Computed properties of Y2InGa3N6 (P31m)

Y2InGa3N6 was built from InGaN2 (P3m1; itself made from GaN by substitution) by replacing 66.7% of the In by Y in an ordered pattern.

Method
Structure relaxed by PBEsol in the program Quantum ESPRESSO. Also run on that structure: the hybrid HSE06@PBE (GPAW). Relaxed separately: the machine-learned potential PET-OMAD-S.

Computing times, on virtual CPUs of a shared server
Method | k-points | One run
PBEsol (Quantum ESPRESSO) | 5×5×5 | 2 min on 4 CPUs
r2SCAN (VASP) | 5×5×5 | not given
HSE06@PBE (GPAW) | 3×3×3 | not given
PET-OMAD-S | n/a | under 1 s on 1 CPU
One run is the wall time to compute the 12-atom cell from scratch, at fixed geometry with those k-points, plus any analysis of its bands, orbitals and charges, which differs between methods.

Structure
data_Y2InGa3N6
_symmetry_space_group_name_H-M 'P31m'
_symmetry_Int_Tables_number 157
_cell_length_a 5.946
_cell_length_b 5.946
_cell_length_c 5.544
_cell_angle_alpha 90
_cell_angle_beta 90
_cell_angle_gamma 120
loop_
_atom_site_label
_atom_site_fract_x
_atom_site_fract_y
_atom_site_fract_z
N1 0 0.3228 0.1507
N2 0.3333 0.6667 0.5919
N3 0 0 0.6085
Ga1 0 0.3303 0.4966
Y1 0.3333 0.6667 0.0075
In1 0 0 0.0007

Y has 4 N at 2.16 to 2.30 Å; In has 4 N at 2.09 to 2.17 Å; Ga has 4 N at 1.92 to 2.06 Å.

Stability
At 0 K, PET-OMAD-S finds no imaginary vibration at the zone centre.

Properties
Property | Method and value
Band gap (eV) | PBEsol gives 0.96, HSE06@PBE gives 2.08
Formation energy (eV/atom) | PBEsol gives −0.704, PET-OMAD-S gives −0.706
Volume per atom (Å³) | PBEsol gives 14.14, PET-OMAD-S gives 14.19
Bulk modulus (GPa) | PET-OMAD-S gives 137

In PBEsol the gap is indirect; the valence edge is mainly N p; the conduction edge is mainly N s and Ga s. Local-orbital PBEsol in the program CP2K has no result, as it failed a test of convergence.